Relaxed structures: Li3PSe4

In Li3PSe4, one Li atom in 12 (site 2 of 2) was replaced by Zn or Pb. All runs used one cell of 32 atoms, in which the atoms and the lattice relaxed.

Zn substituting for Li (site 2 of 2) in Li3PSe4 (I-42m), 1 in 12, relaxed in PBE (GPAW):
{"group": "I-4", "cell": {"a": 8.375, "c": 21.575}, "sites": [["Li", "2a", 0, 0, 0], ["Li", "2c", 0, 0.5, 0.25], ["Li", "2d", 0, 0.5, 0.75], ["Li", "4e", 0, 0, 0.2471], ["Li", "4f", 0, 0.5, 0.0016], ["Li", "8g", 0.2435, 0.7499, 0.1259], ["P", "8g", 0.2445, 0.7488, 0.3751], ["Se", "8g", 0.0209, 0.2466, 0.5639], ["Se", "8g", 0.0271, 0.7515, 0.314], ["Se", "8g", 0.0294, 0.2507, 0.0646], ["Se", "8g", 0.0333, 0.7456, 0.8165], ["Zn", "2b", 0, 0, 0.5]]}

Pb substituting for Li (site 2 of 2) in Li3PSe4 (I-42m), 1 in 12, relaxed in PBE (GPAW):
{"group": "I-4", "cell": {"a": 8.441, "c": 22.282}, "sites": [["Li", "2a", 0, 0, 0], ["Li", "2c", 0, 0.5, 0.25], ["Li", "2d", 0, 0.5, 0.75], ["Li", "4e", 0, 0, 0.2573], ["Li", "4f", 0, 0.5, 0.005], ["Li", "8g", 0.2333, 0.7548, 0.1324], ["P", "8g", 0.241, 0.7561, 0.87], ["Pb", "2b", 0, 0, 0.5], ["Se", "8g", 0.0239, 0.2793, 0.5774], ["Se", "8g", 0.0293, 0.7593, 0.8085], ["Se", "8g", 0.0317, 0.245, 0.0675], ["Se", "8g", 0.0351, 0.746, 0.3151]]}
